Relaxed structures: Sn2Ge4Se3Te3

The amount of Sb in Sn2Ge4Se3Te3 was varied, by putting it in place of one Te atom (site 2 of 2) in cells of 36 and 24 atoms. In each cell the atoms and the lattice relaxed.

Sb substituting for Te (site 2 of 2) in Sn2Ge4Se3Te3 (Cm), 11.1% Sb, relaxed in PBEsol:
36
Lattice="-1.1582 -6.1909 -6.9632 -1.1582 6.1909 -6.9632 9.5162 0 -7.0055" pbc="T T T"
Ge 7.17 0 -17.498
Se 4.714 0 -15.482
Ge 2.492 0 -13.976
Sn 5.897 -1.992 -13.885
Sn 5.897 1.992 -13.885
Se 7.156 -4.092 -11.89
Se 3.598 -2.109 -11.87
Sb 0.098 0 -11.893
Te 7.204 0 -11.893
Se 3.598 2.109 -11.87
Se 7.156 4.092 -11.89
Ge 1.263 -2.151 -10.557
Ge 1.263 2.151 -10.557
Ge 4.866 -4.008 -10.518
Ge 8.408 -2.209 -10.539
Ge 4.674 0 -10.504
Ge 8.408 2.209 -10.539
Ge 4.866 4.008 -10.518
Te 2.432 -4.242 -8.611
Te -1.128 -1.956 -8.577
Te 5.99 -1.946 -8.609
Te 5.99 1.946 -8.609
Te -1.128 1.956 -8.577
Te 2.432 4.242 -8.611
Se 2.333 0 -8.535
Ge 7.29 0 -7.07
Ge 0.158 0 -7.046
Sn -0.018 -4.228 -6.883
Sn 3.5 -2.012 -6.921
Sn 3.5 2.012 -6.921
Sn -0.018 4.228 -6.883
Se 1.187 -2.105 -4.908
Te 4.805 0 -4.931
Se 1.187 2.105 -4.908
Ge 2.29 0 -3.538
Se -0.074 0 -1.567

Sb substituting for Te (site 2 of 2) in Sn2Ge4Se3Te3 (Cm), 16.7% Sb, relaxed in PBEsol:
24
Lattice="7.0945 0 -0.0255 3.5472 6.2088 -0.0128 2.3146 0 13.8522" pbc="T T T"
Ge 4.78 0 -0.012
Sn 8.207 1.961 0.065
Sn 4.66 4.248 0.078
Sb 2.451 0 1.992
Se 5.898 2.128 2.013
Se 9.446 4.081 2
Ge 7.076 0 3.333
Ge 3.572 2.151 3.368
Ge 7.12 4.058 3.356
Te 8.293 1.941 5.276
Te 4.746 4.268 5.289
Se 4.621 0 5.373
Ge 2.474 0 6.868
Sn 5.801 2.007 6.964
Sn 9.348 4.201 6.951
Te 7.093 0 8.957
Se 3.506 2.119 8.978
Se 7.054 4.09 8.966
Ge 8.293 2.183 10.341
Ge 4.561 0 10.396
Ge 4.746 4.026 10.354
Te 5.907 1.96 12.232
Te 9.454 4.249 12.219
Se 2.246 0 12.289
